Crystal record: Sr2PtZn3Ga4 (P-4m2)

The starting structure is a calculated one from the Alexandria database (agm004517311).

We optimised the atoms and lattice with plane-wave r2SCAN in our DFT code, keeping the symmetry. For comparison we relaxed it with the hybrid HSE06 (our DFT code), PBEsol (our DFT code) and the machine-learned potential PET-OMat-S.

Computing times, on virtual CPUs of a shared AMD EPYC server
Method | k-points | One run
r2SCAN (our DFT code) | 7×7×3 | 72 s on 1 CPU
r2SCAN (VASP) | 7×7×3 | not given
PBEsol (our DFT code) | 7×7×3 | 30 s on 1 CPU
MS-B86bl (VASP) | 7×7×3 | not given
r2SCAN+SOC (our DFT code) | 7×7×3 | 67 s on 2 CPUs
HISS (our DFT code) | 7×7×3 | 78 s on 6 CPUs
HSE06 (our DFT code) | 7×7×3 | 82 s on 6 CPUs
PET-OMat-S | n/a | under 1 s on 1 CPU
One run is the wall time to compute the 10-atom cell from scratch, at fixed geometry with those k-points, plus any analysis of its bands, orbitals and charges, which differs between methods.

HSE06 tends to make a metal's bands too wide and its moments too large, so a GGA is often nearer to measurement. The density of states is a broadened average over interpolated bands, and can be 20% or more from the value at the Fermi level itself.

The crystal is tetragonal (P-4m2). Its primitive cell in extended XYZ format, in Å:
10
Lattice="4.3423 0 0 0 4.3423 0 0 0 10.6347" pbc="T T T"
Zn 2.171 2.171 0
Zn 0 2.171 6.737
Zn 2.171 0 3.898
Ga 2.171 2.171 5.317
Ga 0 0 5.317
Ga 0 2.171 9.313
Ga 2.171 0 1.322
Sr 0 2.171 2.627
Sr 2.171 0 8.008
Pt 0 0 0

Property | Method and value
Formation energy (eV/atom) | r2SCAN gives −0.510, HSE06 gives −0.474, PBEsol gives −0.464, PET-OMat-S gives −0.459
Volume per atom (Å³) | r2SCAN gives 20.05, HSE06 gives 20.58, PBEsol gives 19.57, PET-OMat-S gives 20.89
Bulk modulus (GPa) | PBEsol gives 67
Density of states at E_F (states/eV per atom) | r2SCAN gives 0.40, HSE06 gives 0.36, PBEsol gives 0.44
Highest phonon at Γ (cm⁻¹) | PBEsol gives 206, PET-OMat-S gives 190

It has no band gap in r2SCAN. It has none in HISS or HSE06 either.

At 0 K, PBEsol finds no imaginary vibration at the zone centre, though PET-OMat-S finds a vibration that is very soft or unstable.